Relaxed structures from a DFT study of Zn on In's site in In2O3 (Ia-3)

They can include metastable forms and reference structures, such as a clean host or a free molecule. Learned potentials proposed many of the starting structures, and made any amorphous part.

A periodic cell (In31O48Zn, charge -1), relaxed in r2SCAN:
80
Lattice="0 0 -10.1568 0 10.1568 0 10.1568 0 0" pbc="T T T"
Zn 0.002 0.004 -10.155
In 7.66 2.154 -10.144
O 3.664 1.345 -9.189
O 6.509 3.724 -9.195
O 1.43 6.421 -9.201
O 8.751 8.822 -9.218
O 9.218 1.401 -8.826
O 0.969 3.666 -8.815
O 6.051 6.5 -8.817
O 4.109 8.728 -8.825
O 1.33 9.221 -8.76
O 6.42 0.957 -8.728
O 3.735 4.106 -8.736
O 8.821 6.045 -8.731
In 5.084 2.533 -7.969
In 0.013 7.66 -8.006
In 8.001 10.141 -7.662
In 2.189 5.085 -7.627
In 7.278 5.073 -7.628
In 2.861 10.153 -7.639
In 10.152 2.521 -7.297
In 5.082 7.625 -7.282
O 1.343 0.971 -6.493
O 8.814 4.105 -6.503
O 3.737 6.047 -6.507
O 6.431 9.192 -6.512
O 4.105 1.422 -6.423
O 6.045 3.652 -6.421
O 0.963 6.51 -6.436
O 9.198 8.726 -6.423
O 1.421 3.736 -6.052
O 3.655 8.815 -6.055
O 8.727 1.335 -6.048
O 6.503 6.418 -6.05
In 5.077 -0.001 -5.08
In 10.155 0 -5.081
In 2.531 2.19 -5.073
In 7.623 2.877 -5.076
In 5.077 5.078 -5.081
In 10.155 5.079 -5.081
In 2.53 7.279 -5.086
In 7.622 7.967 -5.087
O 6.499 1.341 -4.107
O 3.651 3.738 -4.112
O 8.732 6.421 -4.11
O 1.427 8.822 -4.116
O 0.956 1.43 -3.737
O 9.191 3.646 -3.727
O 6.417 4.11 -3.655
O 1.341 6.051 -3.66
O 4.109 6.504 -3.741
O 6.049 8.733 -3.738
O 8.81 9.186 -3.668
O 3.723 0.964 -3.649
In 5.072 2.531 -2.88
In 0.003 7.635 -2.866
In 2.152 0.014 -2.499
In 7.293 0.003 -2.522
In 2.876 5.083 -2.535
In 7.966 5.072 -2.536
In 10.14 2.497 -2.157
In 5.071 7.624 -2.192
O 8.822 0.94 -1.406
O 1.334 4.11 -1.431
O 6.42 6.049 -1.425
O 3.736 9.2 -1.433
O 6.044 1.428 -1.337
O 4.103 3.656 -1.343
O 9.185 6.491 -1.347
O 0.942 8.75 -1.339
O 8.725 3.736 -0.96
O 3.646 6.431 -0.967
O 6.49 8.812 -0.973
O 1.399 1.331 -0.939
In 5.078 0 -0.002
In 2.519 2.861 -0.006
In -0.001 5.079 -0.003
In 5.078 5.078 -0.003
In 7.635 7.294 0.001
In 2.496 8.001 -0.019

A periodic cell (In31O48Zn, charge +1, atomic moments summing to 1.8 μB), relaxed in r2SCAN:
80
Lattice="0 0 -10.1568 0 10.1568 0 10.1568 0 0" pbc="T T T"
In 7.639 2.178 -10.133
In 2.531 2.876 -10.142
O 8.813 8.848 -9.265
O 3.669 1.347 -9.201
O 6.516 3.736 -9.188
O 1.423 6.439 -9.196
O 9.259 1.344 -8.848
O 0.957 3.67 -8.812
O 6.045 6.519 -8.826
O 4.067 8.736 -8.816
O 1.307 9.262 -8.818
O 6.437 0.963 -8.734
O 3.732 4.109 -8.732
O 8.812 6.088 -8.739
In 5.086 2.546 -7.96
In 0.025 7.641 -7.981
In 2.874 0.017 -7.626
In 2.198 5.087 -7.613
In 7.272 5.091 -7.619
In 7.977 10.131 -7.643
In 0.016 2.534 -7.283
In 5.063 7.616 -7.276
O 1.345 0.958 -6.489
O 8.823 4.111 -6.521
O 3.734 6.049 -6.501
O 6.419 9.185 -6.519
O 4.108 1.426 -6.426
O 6.049 3.658 -6.423
O 0.97 6.517 -6.424
O 9.192 8.732 -6.441
O 8.735 1.343 -6.09
O 6.497 6.42 -6.053
O 1.425 3.733 -6.05
O 3.637 8.824 -6.049
In 5.077 0 -5.081
In 10.156 -0.001 -5.081
In 2.545 2.199 -5.072
In 7.615 2.884 -5.094
In 5.077 5.078 -5.081
In 10.155 5.079 -5.081
In 2.539 7.273 -5.068
In 7.609 7.957 -5.09
O 6.517 1.332 -4.112
O 3.657 3.736 -4.109
O 8.729 6.424 -4.112
O 1.419 8.813 -4.072
O 0.962 1.424 -3.72
O 9.184 3.639 -3.739
O 6.42 4.107 -3.661
O 4.106 6.498 -3.738
O 6.046 8.73 -3.735
O 8.808 9.198 -3.673
O 3.735 0.971 -3.642
O 1.332 6.046 -3.641
In 5.09 2.541 -2.886
In 10.138 7.622 -2.879
In 2.177 0.025 -2.519
In 2.883 5.064 -2.543
In 7.956 5.069 -2.549
In 7.28 10.139 -2.535
In 10.13 2.516 -2.181
In 5.069 7.609 -2.202
O 1.342 4.068 -1.423
O 6.423 6.046 -1.429
O 3.718 9.193 -1.428
O 8.847 0.894 -1.344
O 6.087 1.421 -1.346
O 4.109 3.637 -1.335
O 9.197 6.485 -1.35
O 0.895 8.812 -1.314
O 8.731 3.718 -0.966
O 3.639 6.42 -0.974
O 6.486 8.809 -0.961
O 1.341 1.308 -0.897
Zn -0.001 0 -0.002
In 5.077 0 -0.003
In 5.078 5.078 -0.003
In 10.155 5.078 -0.002
In 7.622 7.28 -0.02
In 2.516 7.978 -0.029

A periodic cell (In31O48Zn, atomic moments summing to 0.9 μB), relaxed in r2SCAN:
80
Lattice="0 0 -10.1568 0 10.1568 0 10.1568 0 0" pbc="T T T"
In 2.524 2.868 -10.15
In 7.652 2.164 -10.134
O 3.667 1.346 -9.196
O 6.513 3.73 -9.191
O 1.427 6.432 -9.199
O 8.787 8.84 -9.248
O 9.245 1.369 -8.841
O 0.962 3.669 -8.813
O 6.05 6.511 -8.823
O 4.084 8.732 -8.821
O 1.316 9.245 -8.791
O 6.43 0.96 -8.731
O 3.733 4.108 -8.734
O 8.816 6.07 -8.736
In 5.085 2.54 -7.964
In 0.02 7.65 -7.994
In 7.992 10.139 -7.653
In 2.867 0.008 -7.633
In 2.193 5.086 -7.619
In 7.276 5.083 -7.623
In 0.004 2.525 -7.293
In 5.072 7.621 -7.28
O 1.345 0.964 -6.491
O 8.819 4.107 -6.513
O 3.736 6.049 -6.504
O 6.426 9.189 -6.518
O 4.107 1.425 -6.425
O 6.048 3.655 -6.422
O 0.967 6.514 -6.43
O 9.195 8.729 -6.435
O 8.732 1.339 -6.069
O 1.423 3.733 -6.051
O 6.5 6.419 -6.052
O 3.646 8.82 -6.053
In 5.077 0 -5.081
In 10.156 0 -5.081
In 2.538 2.194 -5.073
In 7.62 2.879 -5.085
In 5.077 5.078 -5.081
In 10.155 5.079 -5.081
In 2.535 7.277 -5.076
In 7.615 7.962 -5.089
O 6.509 1.336 -4.108
O 3.654 3.737 -4.111
O 8.731 6.423 -4.111
O 1.422 8.817 -4.093
O 0.96 1.427 -3.726
O 9.187 3.642 -3.732
O 6.418 4.107 -3.658
O 4.106 6.501 -3.74
O 6.047 8.731 -3.737
O 8.809 9.192 -3.671
O 3.728 0.967 -3.644
O 1.336 6.049 -3.649
In 5.082 2.535 -2.882
In 10.15 7.632 -2.869
In 2.162 0.017 -2.509
In 2.879 5.073 -2.539
In 7.961 5.071 -2.543
In 7.287 10.148 -2.528
In 10.133 2.506 -2.168
In 5.069 7.616 -2.198
O 8.838 0.911 -1.371
O 1.338 4.086 -1.427
O 6.421 6.048 -1.428
O 3.725 9.196 -1.431
O 6.069 1.424 -1.341
O 4.105 3.645 -1.338
O 9.192 6.487 -1.349
O 0.911 8.786 -1.321
O 8.727 3.725 -0.963
O 3.641 6.426 -0.971
O 6.487 8.81 -0.966
O 1.366 1.316 -0.913
Zn 0 0 -0.001
In 5.077 0 -0.003
In 5.077 5.078 -0.003
In 10.156 5.078 -0.003
In 7.63 7.288 -0.011
In 2.503 7.991 -0.028

A periodic cell (In31O48Zn, charge -1), relaxed in r2SCAN:
80
Lattice="0 0 -10.1568 0 10.1568 0 10.1568 0 0" pbc="T T T"
In 0.001 5.08 -10.155
In 5.071 5.083 -10.153
In 0.032 0.006 -10.129
In 5.048 0.006 -10.126
In 2.547 2.866 -10.146
In 7.613 7.28 -10.15
In 2.554 7.997 -10.114
O 3.639 1.34 -9.181
O 6.492 3.734 -9.191
O 1.428 6.418 -9.194
O 8.734 8.821 -9.193
O 9.188 1.432 -8.817
O 0.964 3.654 -8.818
O 6.045 6.505 -8.812
O 4.109 8.748 -8.811
O 6.432 0.971 -8.735
O 3.733 4.121 -8.733
O 8.819 6.056 -8.729
O 1.367 9.213 -8.709
In 5.046 2.509 -7.958
In 0.032 7.646 -7.97
In 7.963 -0.001 -7.62
In 2.189 5.078 -7.619
In 7.27 5.077 -7.62
Zn 2.861 10.152 -7.617
In 0.033 2.509 -7.27
In 5.045 7.647 -7.282
O 1.367 0.942 -6.53
O 8.819 4.099 -6.511
O 3.734 6.036 -6.506
O 6.431 9.184 -6.505
O 4.113 1.412 -6.426
O 6.045 3.651 -6.428
O 0.965 6.501 -6.422
O 9.188 8.723 -6.424
O 6.493 6.421 -6.05
O 3.637 8.818 -6.062
O 8.735 1.334 -6.048
O 1.429 3.736 -6.045
In 2.555 2.158 -5.126
In 7.614 2.874 -5.09
In 0.001 5.075 -5.085
In 5.071 5.072 -5.087
In 2.547 7.29 -5.094
In 7.612 7.965 -5.083
In 0.032 10.148 -5.111
In 5.048 10.15 -5.114
O 6.497 1.336 -4.119
O 3.646 3.727 -4.119
O 8.728 6.419 -4.113
O 1.421 8.809 -4.099
O 3.735 0.961 -3.65
O 0.97 1.425 -3.748
O 9.183 3.653 -3.74
O 6.418 4.106 -3.658
O 1.341 6.047 -3.66
O 4.111 6.497 -3.736
O 6.04 8.733 -3.74
O 8.817 9.193 -3.663
In 5.069 2.529 -2.891
In 0.001 7.622 -2.883
In 2.191 -0.001 -2.542
In 7.267 0 -2.542
In 2.881 5.078 -2.541
In 7.958 5.078 -2.542
In 0 2.532 -2.201
In 5.068 7.627 -2.191
O 8.817 0.961 -1.419
O 1.34 4.107 -1.423
O 6.418 6.049 -1.426
O 3.734 9.194 -1.432
O 6.041 1.422 -1.343
O 4.111 3.659 -1.348
O 9.184 6.503 -1.344
O 0.969 8.73 -1.335
O 1.421 1.346 -0.983
O 8.729 3.736 -0.972
O 3.646 6.43 -0.964
O 6.496 8.819 -0.964
In 7.612 2.19 0

A periodic cell (In31O48Zn, charge +1), relaxed in r2SCAN:
80
Lattice="0 0 -10.1568 0 10.1568 0 10.1568 0 0" pbc="T T T"
In 5.061 0.009 -10.151
In 10.129 0.066 -10.154
In 7.626 7.285 -10.145
O 3.651 1.333 -9.181
O 6.495 3.738 -9.179
O 8.796 8.818 -9.18
O 1.409 6.574 -9.144
O 9.126 1.46 -8.85
O 0.973 3.708 -8.833
O 6.037 6.525 -8.817
O 4.013 8.738 -8.824
O 6.404 0.966 -8.726
O 3.731 4.126 -8.739
O 8.811 6.041 -8.728
O 1.127 9.631 -8.198
In 5.047 2.531 -7.955
In 10.1 7.592 -7.882
Zn 3.173 0.004 -7.615
In 7.946 -0.001 -7.619
In 2.204 5.079 -7.618
In 7.256 5.078 -7.618
In 10.103 2.562 -7.356
In 5.045 7.628 -7.28
O 1.147 0.507 -7.06
O 8.812 4.113 -6.509
O 3.731 6.03 -6.496
O 6.404 9.192 -6.509
O 4.017 1.425 -6.407
O 6.04 3.632 -6.418
O 0.972 6.447 -6.404
O 9.127 8.696 -6.387
O 8.806 1.337 -6.059
O 1.412 3.578 -6.094
O 6.496 6.42 -6.057
O 3.653 8.825 -6.052
In 7.629 2.869 -5.091
In 0.008 5.046 -5.072
In 5.104 5.09 -5.077
In 2.561 7.283 -5.08
In 7.591 7.938 -5.052
In 5.062 10.149 -5.083
In 10.133 10.086 -5.085
In 2.633 2.242 -5.02
O 6.513 1.334 -4.133
O 3.689 3.771 -4.094
O 8.748 6.407 -4.101
O 1.423 8.807 -4.068
O 1.005 1.402 -3.868
O 9.208 3.634 -3.75
O 6.449 4.111 -3.662
O 1.354 6.038 -3.658
O 4.127 6.51 -3.736
O 6.055 8.739 -3.733
O 3.763 0.985 -3.621
O 8.825 9.165 -3.622
In 5.123 2.553 -2.874
In 0.016 7.611 -2.854
In 2.218 -0.001 -2.54
In 7.274 0 -2.54
In 2.9 5.08 -2.538
In 7.979 5.078 -2.54
In 0.015 2.544 -2.227
In 5.12 7.606 -2.203
O 8.825 0.991 -1.458
O 3.761 9.173 -1.454
O 1.353 4.116 -1.423
O 6.447 6.046 -1.419
O 6.055 1.417 -1.345
O 4.127 3.648 -1.343
O 9.206 6.522 -1.331
O 1.003 8.753 -1.214
O 1.422 1.349 -1.012
O 8.748 3.748 -0.979
O 3.686 6.39 -0.983
O 6.51 8.823 -0.946
In 2.63 7.919 -0.053
In 7.59 2.22 -0.027
In 2.56 2.873 -0.001
In 0.008 5.109 -0.009
In 5.101 5.068 -0.001

A periodic cell (In31O48Zn, charge +3), relaxed in r2SCAN:
80
Lattice="0 0 -10.1568 0 10.1568 0 10.1568 0 0" pbc="T T T"
In 7.626 7.3 -10.151
In 5.113 0.006 -10.147
In 2.565 8.019 -10.128
O 3.614 1.358 -9.243
O 6.486 3.764 -9.191
O 1.418 6.514 -9.163
O 8.785 8.847 -9.185
O 0.961 3.715 -8.863
O 9.171 1.459 -8.848
O 3.717 4.115 -8.751
O 6.035 6.536 -8.849
O 6.414 1.004 -8.719
O 8.815 6.083 -8.714
O 4.08 8.825 -8.725
O 1.358 9.41 -8.716
In 5.054 2.565 -7.986
Zn 2.932 0.151 -7.907
In 0.026 7.664 -7.929
In 7.963 0.01 -7.634
In 2.196 5.097 -7.647
In 7.232 5.114 -7.644
In 9.99 2.725 -7.408
In 5.083 7.622 -7.332
O 3.886 1.367 -6.558
O 8.741 4.16 -6.5
O 3.714 6.12 -6.512
O 6.358 9.214 -6.51
O 5.998 3.624 -6.412
O 0.939 6.424 -6.406
O 9.168 8.756 -6.394
O 2.304 9.44 -6.292
O 8.914 1.36 -6.089
O 1.375 3.569 -6.135
O 6.464 6.442 -6.075
O 3.537 8.863 -5.826
In 5.126 0.11 -5.105
In 7.626 2.899 -5.09
In 5.086 5.111 -5.077
In 10.112 5.053 -5.07
In 7.565 7.944 -5.055
In 2.598 2.264 -5.029
In 2.456 7.129 -5.016
In 10.066 10.08 -4.971
O 6.546 1.37 -4.138
O 3.655 3.796 -4.111
O 8.709 6.415 -4.105
O 1.397 8.756 -4.067
O 1.004 1.378 -3.877
O 9.184 3.635 -3.755
O 5.997 8.775 -3.755
O 3.774 1.015 -3.683
O 6.423 4.13 -3.673
O 4.086 6.518 -3.73
O 1.285 5.988 -3.61
O 8.766 9.148 -3.604
In 5.111 2.59 -2.871
In 10.122 7.591 -2.833
In 2.244 0.001 -2.553
In 7.245 0.009 -2.527
In 2.892 5.108 -2.5
In 7.942 5.084 -2.531
In 0 2.56 -2.236
In 5.076 7.637 -2.192
O 8.816 0.998 -1.461
O 1.329 4.136 -1.438
O 6.411 6.071 -1.432
O 3.755 9.222 -1.401
O 6.045 1.442 -1.348
O 4.108 3.673 -1.346
O 9.163 6.521 -1.325
O 0.985 8.755 -1.334
O 1.426 1.378 -1.06
O 8.741 3.761 -0.981
O 6.513 8.831 -0.957
O 3.649 6.456 -0.947
In 10.145 0.051 -0.053
In 2.519 2.917 -0.051
In 7.599 2.243 -0.033
In 5.076 5.101 -0.018
In 10.148 5.14 -0.016

A periodic cell (In31O48Zn, charge +3, atomic moments summing to 1.8 μB), relaxed in r2SCAN:
80
Lattice="0 0 -10.1568 0 10.1568 0 10.1568 0 0" pbc="T T T"
In 7.633 7.289 -10.153
O 6.491 3.746 -9.174
O 3.646 1.288 -9.132
O 1.395 6.601 -9.116
O 8.864 8.819 -9.148
O 9.15 1.456 -8.872
O 0.968 3.749 -8.849
O 6.014 6.545 -8.834
O 3.978 8.75 -8.806
O 6.405 0.966 -8.72
O 3.727 4.091 -8.738
O 8.774 6.025 -8.738
O 1.159 9.675 -8.128
In 5.073 2.547 -7.962
In 10.047 7.501 -7.843
Zn 3.331 0.002 -7.615
In 7.958 0 -7.618
In 2.214 5.079 -7.619
In 7.226 5.078 -7.618
In 10.049 2.656 -7.394
In 5.073 7.61 -7.272
O 1.192 0.457 -7.14
O 8.774 4.13 -6.499
O 3.728 6.065 -6.498
O 6.405 9.19 -6.513
O 3.98 1.409 -6.426
O 6.013 3.613 -6.4
O 0.969 6.409 -6.388
O 9.15 8.702 -6.363
O 8.873 1.337 -6.09
O 1.398 3.554 -6.122
O 6.493 6.41 -6.061
O 3.646 8.869 -6.104
In 7.634 2.868 -5.083
In 5.096 5.096 -5.063
In 2.541 7.278 -5.077
In 5.095 10.146 -5.056
In 2.601 2.261 -4.996
In 0.007 5.033 -5.047
In 7.596 7.917 -5.044
In 10.089 10.095 -4.996
O 6.534 1.325 -4.143
O 3.678 3.782 -4.092
O 8.741 6.394 -4.096
O 1.435 8.808 -4.078
O 1.01 1.393 -3.847
O 9.204 3.619 -3.758
O 4.114 6.533 -3.751
O 6.439 4.103 -3.66
O 1.35 6.041 -3.653
O 6.057 8.732 -3.733
O 3.779 0.991 -3.64
O 8.818 9.142 -3.587
In 5.124 2.564 -2.87
In 0.021 7.593 -2.853
In 2.241 0.001 -2.539
In 7.271 -0.001 -2.539
In 2.891 5.078 -2.539
In 7.967 5.079 -2.54
In 0.02 2.562 -2.227
In 5.123 7.594 -2.208
O 8.818 1.015 -1.492
O 1.35 4.115 -1.426
O 6.438 6.053 -1.419
O 3.778 9.166 -1.438
O 6.056 1.423 -1.345
O 4.114 3.624 -1.328
O 9.203 6.539 -1.321
O 1.009 8.763 -1.233
O 1.435 1.349 -1.002
O 8.741 3.763 -0.984
O 3.676 6.376 -0.986
O 6.531 8.832 -0.935
In 10.086 0.061 -0.084
In 2.599 7.897 -0.081
In 5.094 0.01 -0.02
In 7.596 2.239 -0.035
In 2.54 2.878 -0.002
In 0.007 5.124 -0.034
In 5.096 5.06 -0.017

A periodic cell (In31O48Zn, atomic moments summing to 0.9 μB), relaxed in r2SCAN:
80
Lattice="0 0 -10.1568 0 10.1568 0 10.1568 0 0" pbc="T T T"
In 2.542 2.877 -10.155
In 0.02 0.027 -10.147
In 5.045 0.032 -10.136
In 7.613 7.287 -10.149
In 2.549 7.987 -10.132
O 3.62 1.34 -9.176
O 6.489 3.742 -9.189
O 1.415 6.445 -9.185
O 8.769 8.823 -9.19
O 9.187 1.431 -8.819
O 0.962 3.667 -8.821
O 6.022 6.533 -8.814
O 4.061 8.794 -8.769
O 6.427 0.974 -8.735
O 3.728 4.124 -8.737
O 8.802 6.057 -8.728
O 1.389 9.243 -8.682
In 5.042 2.517 -7.974
In 0.014 7.625 -7.951
In 7.963 0 -7.619
In 2.189 5.079 -7.62
In 7.255 5.078 -7.619
Zn 2.844 10.152 -7.618
In 0.014 2.531 -7.288
In 5.043 7.639 -7.261
O 1.392 0.91 -6.558
O 4.067 1.37 -6.464
O 8.804 4.101 -6.511
O 3.729 6.034 -6.5
O 6.426 9.183 -6.503
O 6.025 3.628 -6.424
O 0.962 6.488 -6.417
O 9.186 8.725 -6.42
O 1.416 3.71 -6.054
O 3.618 8.82 -6.067
O 8.771 1.333 -6.049
O 6.49 6.415 -6.049
In 2.555 2.169 -5.109
In 7.615 2.87 -5.09
In 5.071 5.071 -5.081
In 10.15 5.07 -5.081
In 2.541 7.281 -5.084
In 7.61 7.957 -5.076
In 0.02 10.129 -5.091
In 5.046 10.132 -5.105
O 6.491 1.331 -4.133
O 3.645 3.725 -4.123
O 8.728 6.417 -4.109
O 1.42 8.807 -4.085
O 0.973 1.419 -3.771
O 3.737 0.96 -3.662
O 9.181 3.649 -3.743
O 6.418 4.104 -3.661
O 1.337 6.043 -3.659
O 4.109 6.497 -3.731
O 6.04 8.729 -3.733
O 8.814 9.185 -3.654
In 5.074 2.536 -2.893
In 10.155 7.614 -2.873
In 2.198 0.001 -2.54
In 7.264 0.001 -2.541
In 2.879 5.079 -2.54
In 7.953 5.078 -2.541
In 10.155 2.541 -2.21
In 5.073 7.622 -2.187
O 8.814 0.971 -1.427
O 4.109 3.662 -1.351
O 1.336 4.113 -1.424
O 6.418 6.054 -1.421
O 3.736 9.197 -1.416
O 6.042 1.429 -1.348
O 9.18 6.508 -1.338
O 0.971 8.737 -1.314
O 1.421 1.35 -0.997
O 8.728 3.741 -0.974
O 3.644 6.434 -0.958
O 6.488 8.83 -0.945
In 7.611 2.202 -0.004
In 5.07 5.086 0.001
In 10.15 5.085 -0.001

A periodic cell (In31O48Zn, charge +2, atomic moments summing to 0.9 μB), relaxed in r2SCAN:
80
Lattice="0 0 -10.1568 0 10.1568 0 10.1568 0 0" pbc="T T T"
In 2.548 2.874 -10.155
In 7.627 7.283 -10.154
O 6.491 3.741 -9.172
O 8.807 8.813 -9.176
O 3.635 1.304 -9.146
O 1.404 6.576 -9.139
O 9.136 1.452 -8.852
O 0.973 3.718 -8.838
O 6.02 6.541 -8.824
O 3.984 8.758 -8.799
O 6.4 0.969 -8.724
O 3.732 4.107 -8.734
O 8.794 6.034 -8.735
O 1.123 9.604 -8.216
In 5.058 2.536 -7.94
In 10.076 7.558 -7.873
In 7.952 0 -7.619
In 2.207 5.076 -7.618
In 7.25 5.077 -7.615
Zn 3.204 10.153 -7.615
In 10.092 2.591 -7.37
In 5.068 7.618 -7.266
O 1.191 0.451 -7.119
O 8.806 4.117 -6.508
O 3.734 6.05 -6.496
O 6.402 9.194 -6.507
O 4.006 1.418 -6.407
O 6.037 3.633 -6.407
O 0.972 6.436 -6.403
O 9.134 8.703 -6.384
O 8.844 1.338 -6.068
O 1.412 3.57 -6.101
O 6.499 6.421 -6.056
O 3.635 8.849 -6.088
In 5.078 0.008 -5.076
In 7.639 2.874 -5.088
In 0.007 5.042 -5.066
In 5.107 5.096 -5.067
In 2.546 7.275 -5.08
In 10.126 10.084 -5.061
In 2.632 2.254 -5.005
In 7.596 7.936 -5.046
O 6.527 1.339 -4.133
O 3.693 3.779 -4.088
O 8.747 6.406 -4.103
O 1.432 8.807 -4.077
O 1.011 1.398 -3.865
O 9.209 3.633 -3.75
O 6.45 4.113 -3.66
O 1.352 6.036 -3.658
O 4.119 6.524 -3.742
O 6.049 8.745 -3.733
O 3.773 0.987 -3.62
O 8.824 9.161 -3.614
In 5.129 2.564 -2.871
In 0.015 7.602 -2.859
In 2.225 0.002 -2.539
In 7.274 0.003 -2.54
In 2.896 5.081 -2.536
In 7.979 5.08 -2.539
In 0.016 2.55 -2.227
In 5.12 7.603 -2.203
O 8.818 1.001 -1.466
O 1.352 4.117 -1.423
O 6.443 6.047 -1.417
O 3.763 9.172 -1.43
O 6.055 1.424 -1.344
O 4.118 3.638 -1.333
O 9.205 6.526 -1.33
O 0.998 8.757 -1.231
O 1.426 1.347 -1.008
O 8.747 3.752 -0.979
O 3.687 6.39 -0.98
O 6.511 8.827 -0.941
In 2.603 7.906 -0.073
In 5.077 0.022 -0.008
In 10.11 0.063 -0.029
In 7.596 2.231 -0.025
In 0.004 5.111 -0.017
In 5.099 5.061 -0.005

A periodic cell (In63O96Zn, charge -1), relaxed in r2SCAN:
160
Lattice="-10.1568 -10.1568 0 -10.1568 0 -10.1568 0 -10.1568 -10.1568" pbc="T T T"
O -11.581 -11.491 -19.345
O -14.263 -13.806 -18.972
O -16.573 -16.188 -18.886
In -13.037 -15.237 -17.778
In -12.347 -10.157 -17.774
In -15.231 -12.697 -17.427
In -10.121 -7.647 -17.427
O -16.576 -14.262 -16.659
O -13.894 -11.123 -16.66
O -8.791 -9.209 -16.679
O -16.195 -18.896 -16.573
O -14.262 -16.655 -16.582
O -11.128 -11.588 -16.576
O -18.879 -16.572 -16.202
O -13.808 -13.893 -16.201
O -11.582 -8.823 -16.204
In -10.123 -10.161 -15.262
In -7.599 -7.996 -15.278
In -12.701 -17.433 -15.239
In -20.309 -15.241 -15.239
In -15.238 -15.244 -15.238
In -17.771 -13.042 -15.233
In -12.691 -12.348 -15.234
In -15.231 -10.156 -15.232
O -13.81 -18.976 -14.271
O -16.664 -16.583 -14.27
O -11.581 -13.894 -14.264
O -8.731 -11.502 -14.252
O -13.807 -8.815 -14.265
O -11.124 -16.661 -13.895
O -16.2 -13.811 -13.894
O -14.265 -11.582 -13.892
O -9.181 -8.73 -13.895
O -11.124 -6.503 -13.894
O -13.894 -16.205 -13.81
O -18.971 -14.267 -13.81
O -8.811 -14.264 -13.813
O -11.492 -11.119 -13.816
O -6.414 -9.196 -13.8
In -15.241 -17.781 -13.049
In -10.155 -12.693 -13.04
In -17.425 -15.235 -12.696
In -12.353 -15.235 -12.696
In -13.038 -10.16 -12.69
In -7.959 -10.153 -12.698
In -2.881 -10.153 -12.701
In -12.349 -5.078 -12.696
In -10.156 -17.777 -12.351
In -5.074 -12.695 -12.357
In -10.152 -7.621 -12.357
In -15.241 -12.689 -12.343
O -11.492 -19.351 -11.575
O -8.811 -16.207 -11.578
O -13.894 -14.265 -11.582
O -16.571 -11.118 -11.591
O -6.418 -11.127 -11.578
O -11.494 -9.188 -11.579
O -8.814 -6.047 -11.582
O -11.124 -13.81 -11.497
O -19.338 -11.582 -11.497
O -9.186 -11.58 -11.493
O -14.265 -8.735 -11.497
O -4.109 -8.73 -11.499
O -6.043 -6.503 -11.498
O -11.124 -3.655 -11.499
O -11.582 -16.576 -11.128
O -16.665 -13.888 -11.121
O -6.499 -13.892 -11.125
O -13.811 -11.494 -11.119
O -3.651 -11.498 -11.127
O -8.728 -8.815 -11.122
O -11.578 -6.42 -11.125
In -15.238 -15.226 -10.153
In -10.153 -15.239 -10.156
In -12.7 -13.037 -10.153
In -7.614 -12.352 -10.157
In -10.152 -10.155 -10.156
In -5.075 -10.157 -10.159
In -12.699 -7.961 -10.154
In -2.534 -7.965 -10.157
In -7.615 -7.271 -10.158
In -15.232 -5.081 -10.154
In -10.153 -5.073 -10.153
In -12.688 -2.878 -10.152
In -7.604 -17.451 -10.142
In -17.757 -12.318 -10.114
In -20.28 -10.153 -10.129
In -15.259 -10.149 -10.123
O -8.73 -13.891 -9.188
O -11.573 -11.5 -9.189
O -16.661 -8.814 -9.178
O -6.5 -8.816 -9.19
O -13.813 -6.421 -9.186
O -3.651 -6.419 -9.19
O -8.722 -3.742 -9.189
O -9.187 -16.658 -8.817
O -14.263 -13.813 -8.81
O -16.197 -11.574 -8.818
O -6.041 -11.582 -8.813
O -11.114 -8.732 -8.815
O -0.972 -8.727 -8.815
O -9.185 -6.504 -8.815
O -11.495 -14.265 -8.732
O -8.809 -11.124 -8.73
O -13.873 -9.183 -8.731
O -3.737 -9.19 -8.732
O -6.419 -6.051 -8.733
O -11.489 -4.102 -8.726
O -8.792 -0.949 -8.712
In -10.152 -12.696 -7.962
In -15.262 -7.646 -7.953
In -5.074 -7.616 -7.964
In -10.122 -2.51 -7.965
In -7.96 -15.238 -7.618
Zn -17.45 -10.161 -7.617
In -12.348 -10.157 -7.618
In -7.268 -10.157 -7.618
In -7.96 -5.075 -7.616
In -2.88 -5.076 -7.613
In -10.153 -7.617 -7.273
In -5.105 -2.51 -7.282
O -13.874 -11.131 -6.504
O -8.809 -9.189 -6.504
O -1.333 -6.056 -6.509
O -11.495 -6.049 -6.503
O -6.416 -4.124 -6.505
O -9.185 -13.809 -6.419
O -11.114 -11.583 -6.42
O -6.042 -8.732 -6.422
O -4.106 -6.506 -6.42
O -9.187 -3.654 -6.417
O -6.507 -1.341 -6.058
O -6.501 -11.497 -6.045
O -11.574 -8.815 -6.046
O -8.73 -6.423 -6.046
O -3.657 -3.735 -6.049
In -12.699 -12.352 -5.08
In -15.258 -10.164 -5.112
In -10.153 -10.158 -5.079
In -7.613 -7.961 -5.078
In -2.531 -7.279 -5.084
In -10.153 -5.075 -5.078
In -5.075 -5.076 -5.081
In -7.604 -2.863 -5.093
O -8.727 -11.498 -4.112
O -6.498 -6.422 -4.111
O -1.42 -3.737 -4.111
O -11.494 -11.126 -3.656
O -6.418 -9.187 -3.656
O -9.187 -8.732 -3.742
O -3.731 -6.048 -3.657
O -6.043 -3.66 -3.734
O -4.108 -1.421 -3.738
In -10.151 -12.693 -2.878
In -5.074 -7.618 -2.878
In -7.959 -10.159 -2.536
In -7.274 -5.079 -2.539
O -3.731 -4.109 -1.422
O -6.043 -6.498 -1.345
O -8.732 -8.811 -0.983
